Relaxed structures: Cd2ZnTe3

In Cd2ZnTe3, one Zn atom in 5 was replaced by Ag, In or Sb. All runs used one cell of 30 atoms, in which the atoms and the lattice relaxed.

Cd2ZnTe3 (Cm), relaxed in PBEsol:
{"group": "Cm", "cell": {"a": 7.78, "b": 13.453, "c": 4.472, "beta": 125.06}, "sites": [["Cd", "4b", 0.0012, 0.3361, 0.001], ["Te", "2a", 0.2738, 0.5, 0.274], ["Te", "4b", 0.237, 0.1597, 0.237], ["Zn", "2a", 0.4998, 0.5, 0]]}

Cd2ZnTe3 (Cm), relaxed in r2SCAN+rVV10:
{"group": "Cm", "cell": {"a": 7.811, "b": 13.506, "c": 4.485, "beta": 125.02}, "sites": [["Cd", "4b", 0.0014, 0.3362, 0.0013], ["Te", "2a", 0.2744, 0.5, 0.2745], ["Te", "4b", 0.2365, 0.1595, 0.2365], ["Zn", "2a", 0.4998, 0.5, 0]]}

Ag substituting for Zn in Cd2ZnTe3 (Cm), 1 in 5, relaxed in PBEsol:
30
Lattice="6.75 -6.7254 3.1988 -6.75 -6.7254 -3.1988 8.9694 0 -6.333" pbc="T T T"
Ag 2.229 -6.725 -9.458
Te 4.56 -6.725 -8.053
Cd 4.532 -8.934 -6.357
Cd 4.532 -4.517 -6.357
Te 2.25 -8.857 -4.72
Te 6.748 -8.887 -4.65
Te 11.21 -8.866 -4.657
Te 2.25 -4.594 -4.72
Te 6.748 -4.564 -4.65
Te 11.21 -4.584 -4.657
Cd 2.211 -11.217 -3.194
Zn -2.216 -6.725 -3.158
Zn 2.272 -6.725 -3.183
Zn 6.717 -6.725 -3.154
Cd 2.211 -2.233 -3.194
Cd 6.717 -11.263 -3.148
Zn 11.186 -6.725 -3.116
Cd 6.717 -2.188 -3.148
Te 0.035 -6.725 -1.758
Te 4.483 -6.725 -1.719
Te 8.939 -6.725 -1.706
Te 13.379 -6.725 -1.676
Te -0.024 -11.26 -1.547
Te 4.451 -11.319 -1.507
Te -0.024 -2.191 -1.547
Te 4.451 -2.132 -1.507
Cd 4.494 -8.954 0.005
Cd 0.009 -8.932 -0.021
Cd 0.009 -4.519 -0.021
Cd 4.494 -4.497 0.005

Ag substituting for Zn in Cd2ZnTe3 (Cm), 1 in 5, relaxed in r2SCAN+rVV10:
30
Lattice="6.7785 -6.7526 3.2122 -6.7785 -6.7526 -3.2122 9.0074 0 -6.3597" pbc="T T T"
Ag 2.239 -6.753 -9.476
Te 4.603 -6.753 -8.082
Cd 4.554 -8.974 -6.386
Cd 4.554 -4.532 -6.386
Te 2.263 -8.889 -4.74
Te 6.778 -8.92 -4.667
Te 11.255 -8.898 -4.677
Te 2.263 -4.616 -4.74
Te 6.778 -4.585 -4.667
Te 11.255 -4.607 -4.677
Cd 2.222 -11.264 -3.208
Cd 6.747 -11.308 -3.161
Zn -2.215 -6.753 -3.176
Zn 2.284 -6.753 -3.2
Zn 6.742 -6.753 -3.168
Cd 2.222 -2.241 -3.208
Cd 6.747 -2.197 -3.161
Zn 11.221 -6.753 -3.132
Te 0.041 -6.753 -1.771
Te 4.501 -6.753 -1.733
Te 8.97 -6.753 -1.717
Te 13.412 -6.753 -1.679
Te -0.025 -11.302 -1.557
Te -0.025 -2.203 -1.557
Te 4.471 -11.366 -1.511
Te 4.471 -2.139 -1.511
Cd 0.007 -8.967 -0.023
Cd 4.511 -8.986 0.004
Cd 0.007 -4.538 -0.023
Cd 4.511 -4.519 0.004

In substituting for Zn in Cd2ZnTe3 (Cm), 1 in 5, relaxed in PBEsol:
30
Lattice="6.8038 -6.7769 3.1903 -6.8038 -6.7769 -3.1903 9.0822 0 -6.4027" pbc="T T T"
In 2.27 -6.777 -9.501
Te 4.812 -6.777 -8.039
Cd 4.593 -9.039 -6.379
Cd 9.082 -8.952 -6.4
Cd 9.082 -4.602 -6.4
Cd 4.593 -4.514 -6.379
Te 2.304 -8.912 -4.759
Te 2.304 -4.642 -4.759
Te 6.84 -8.956 -4.703
Te 11.34 -8.93 -4.723
Te 6.84 -4.598 -4.703
Te 11.34 -4.624 -4.723
Cd 2.295 -11.303 -3.268
Cd 2.295 -2.251 -3.268
Zn -2.148 -6.777 -3.217
Zn 2.324 -6.777 -3.208
Zn 6.774 -6.777 -3.215
Zn 11.217 -6.777 -3.205
Cd 6.785 -11.297 -3.144
Cd 6.785 -2.256 -3.144
Te 0.08 -6.777 -1.778
Te 4.545 -6.777 -1.755
Te 8.997 -6.777 -1.76
Te 0.001 -11.239 -1.637
Te 13.353 -6.777 -1.628
Te 0.001 -2.314 -1.637
Te 4.499 -11.39 -1.525
Te 4.499 -2.164 -1.525
Cd 4.484 -9.005 -0.033
Cd 4.484 -4.548 -0.033

In substituting for Zn in Cd2ZnTe3 (Cm), 1 in 5, relaxed in r2SCAN+rVV10:
30
Lattice="6.8747 -6.776 3.1954 -6.8747 -6.776 -3.1954 9.1668 0 -6.3914" pbc="T T T"
In 2.287 -6.776 -9.363
Te 4.923 -6.776 -8.039
Cd 4.646 -9.037 -6.37
Cd 4.646 -4.515 -6.37
Te 2.322 -8.914 -4.773
Te 2.322 -4.638 -4.773
Te 6.913 -8.954 -4.704
Te 11.432 -8.929 -4.725
Te 6.913 -4.598 -4.704
Te 11.432 -4.623 -4.725
Cd 2.313 -11.302 -3.246
Zn -2.119 -6.776 -3.222
Zn 2.359 -6.776 -3.221
Zn 6.831 -6.776 -3.21
Zn 11.268 -6.776 -3.205
Cd 2.313 -2.25 -3.246
Cd 6.846 -11.303 -3.141
Cd 6.846 -2.249 -3.141
Te 0.114 -6.776 -1.789
Te 4.586 -6.776 -1.772
Te 9.054 -6.776 -1.751
Te -0.008 -11.302 -1.621
Te 13.406 -6.776 -1.634
Te -0.008 -2.25 -1.621
Te 4.549 -11.381 -1.518
Te 4.549 -2.171 -1.518
Cd -0.002 -8.975 -0.02
Cd 4.531 -8.989 -0.013
Cd -0.002 -4.577 -0.02
Cd 4.531 -4.563 -0.013

Sb substituting for Zn in Cd2ZnTe3 (Cm), 1 in 5, relaxed in PBEsol:
30
Lattice="6.9301 -6.7987 3.1165 -6.9301 -6.7987 -3.1165 9.2586 0 -6.2722" pbc="T T T"
Sb 2.318 -6.799 -9.012
Te 5.119 -6.799 -7.958
Cd 4.675 -9.032 -6.297
Cd 9.24 -8.938 -6.273
Cd 9.24 -4.66 -6.273
Cd 4.675 -4.566 -6.297
Te 2.348 -8.949 -4.712
Te 2.348 -4.648 -4.712
Te 6.955 -8.959 -4.64
Te 11.523 -8.956 -4.641
Te 6.955 -4.638 -4.64
Te 11.523 -4.641 -4.641
Zn -2.03 -6.799 -3.24
Zn 2.419 -6.799 -3.189
Zn 11.252 -6.799 -3.154
Cd 2.35 -11.314 -3.148
Cd 6.926 -11.338 -3.148
Zn 6.864 -6.799 -3.136
Cd 2.35 -2.284 -3.148
Cd 6.926 -2.259 -3.148
Te 0.166 -6.799 -1.794
Te 4.624 -6.799 -1.713
Te 9.077 -6.799 -1.678
Te 13.399 -6.799 -1.652
Te 4.642 -11.373 -1.508
Te 0.012 -11.303 -1.505
Te 0.012 -2.294 -1.505
Te 4.642 -2.224 -1.508
Cd 4.581 -9.006 0.036
Cd 4.581 -4.591 0.036

Sb substituting for Zn in Cd2ZnTe3 (Cm), 1 in 5, relaxed in r2SCAN+rVV10:
30
Lattice="6.9386 -6.7161 3.1535 -6.9386 -6.7161 -3.1535 9.2744 0 -6.3568" pbc="T T T"
Sb 2.308 -6.716 -8.733
Te 5.199 -6.716 -8.023
Cd 4.698 -8.943 -6.366
Cd 4.698 -4.49 -6.366
Te 11.536 -8.859 -4.769
Te 2.344 -8.845 -4.787
Te 2.344 -4.587 -4.787
Te 11.536 -4.573 -4.769
Te 7 -8.873 -4.735
Te 7 -4.559 -4.735
Zn -2.003 -6.716 -3.287
Zn 11.234 -6.716 -3.287
Cd 2.336 -11.196 -3.186
Cd 6.901 -11.197 -3.173
Zn 2.409 -6.716 -3.237
Zn 6.893 -6.716 -3.223
Cd 2.336 -2.236 -3.186
Cd 6.901 -2.235 -3.173
Te 0.173 -6.716 -1.805
Te 4.641 -6.716 -1.806
Te 9.102 -6.716 -1.758
Te 13.303 -6.716 -1.656
Te 0.028 -11.389 -1.503
Te 4.632 -11.218 -1.506
Te 4.632 -2.215 -1.506
Te 0.028 -2.044 -1.503
Cd -0.016 -8.955 -0.082
Cd -0.016 -4.477 -0.082
Cd 4.629 -8.851 0.045
Cd 4.629 -4.581 0.045
